KCaSbCl6 (P312)

KCaSbCl6 was built from CsCaSbCl6 (P312) by replacing Cs by K.

We optimised the atoms and lattice with plane-wave HSE06 in VASP, keeping the symmetry. For comparison we relaxed it with r2SCAN (VASP) and the machine-learned potential PET-OMat-S.

Computing times, on virtual CPUs of a shared Intel Xeon server
Method | k-points | One run
HSE06 (VASP) | 3×3×3 | not given
r2SCAN (VASP) | 4×4×3 | not given
MS2 (GPAW) | 4×4×3 | 5 min on 2 CPUs
TASK (VASP) | 4×4×3 | not given
B3PW91 (VASP) | 2×2×2 | not given
HSE06+BSE (VASP) | 4×4×3 | not given
PET-OMat-S | n/a | under 1 s on 1 CPU
One run is the wall time to compute the 9-atom cell from scratch, at fixed geometry with those k-points, plus any analysis of its bands, orbitals and charges, which differs between methods. Semilocal runs correct the energies, forces and stresses of HSE06 (VASP) for a coarse k-mesh, and a single run's time leaves them out. The time of a method with +BSE in its name includes its semilocal bands and screening, but not the run whose gap it borrows.

Spin-orbit coupling is left out of the properties listed below, though the crystal holds Sb. The HSE06 k-mesh is coarse, which can put its gap about 0.05 eV off.

The crystal is trigonal (P312). Its primitive cell in POSCAR format:
KCaSbCl6
1.0
-3.5291 6.1126 0
-3.5291 -6.1126 0
0 0 6.8249
Cl Ca Sb K
6 1 1 1
Direct
0.3714 0.0097 0.7208
0.9903 0.3617 0.7208
0.6383 0.6286 0.7208
0.9903 0.6286 0.2792
0.6383 0.0097 0.2792
0.3714 0.3617 0.2792
0.3333 0.6667 0.5
0.6667 0.3333 0.5
0 0 0

K has 6 Cl at 3.21 Å; Ca has 6 Cl at 2.75 Å; Sb has 6 Cl at 2.66 Å.

At 0 K, PET-OMat-S finds no imaginary vibration in a supercell of 72 atoms.

Property | Method and value
Band gap (eV) | HSE06 gives 4.46, r2SCAN gives 3.86
Formation energy (eV/atom) | HSE06 gives −1.715, r2SCAN gives −1.855, PET-OMat-S gives −1.837
Volume per atom (Å³) | HSE06 gives 32.72, r2SCAN gives 31.69, PET-OMat-S gives 33.41
Bulk modulus (GPa) | PET-OMat-S gives 13
Harmonic-mean electron mass (m_e) | r2SCAN gives 1.172

In HSE06 the gap is direct. Local-orbital optB88-vdW in the program SIESTA has no result, as it relaxes the parent to another structure. TASK in the program GPAW has no result, as it didn't converge within the allowed steps. Excitons were added by the Bethe-Salpeter equation (HSE06+BSE, in VASP), on PBEsol bands moved rigidly to the gap of HSE06. In tests, such excitons' binding energies lay up to 35% above those of published calculations. The ions are held still. In a polar crystal their screening weakens the real binding, at times severalfold if it is well under 1 eV. The equation's k-mesh and limited bands can put its refractive index 5% off, or 10% near the absorption edge. HSE06's gap is often 1 to 3 eV too narrow in a wide-gap crystal, and about 1 eV in a thin film, which puts the excitons too low by as much, and an index up to 15% too high. In HSE06+BSE, the lowest direct exciton's binding energy is 1.13 eV, the lowest bright exciton's energy is 3.33 eV and the mean refractive index at 589 nm is 2.03. The binding energy counts from the smallest direct gap, and that exciton is bright.